Relaxed structures: Ag4TiSe2S2

In Ag4TiSe2S2, every Ti atom was replaced by Ge, Sn or Hf. Each began in the structure of Ag4TiSe2S2, and the atoms and the lattice relaxed within its symmetry.

Ag4TiSe2S2 (P-421m), relaxed in PBEsol (VASP):
{"group": "P-42_1m", "cell": {"a": 5.985, "c": 11.176}, "sites": [["Ag", "2c", 0, 0.5, 0.54], ["Ag", "2c", 0, 0.5, 0.9921], ["Ag", "4d", 0, 0, 0.2723], ["S", "4e", 0.2197, 0.2803, 0.3853], ["Se", "4e", 0.2384, 0.7384, 0.1368], ["Ti", "2c", 0, 0.5, 0.2625]]}
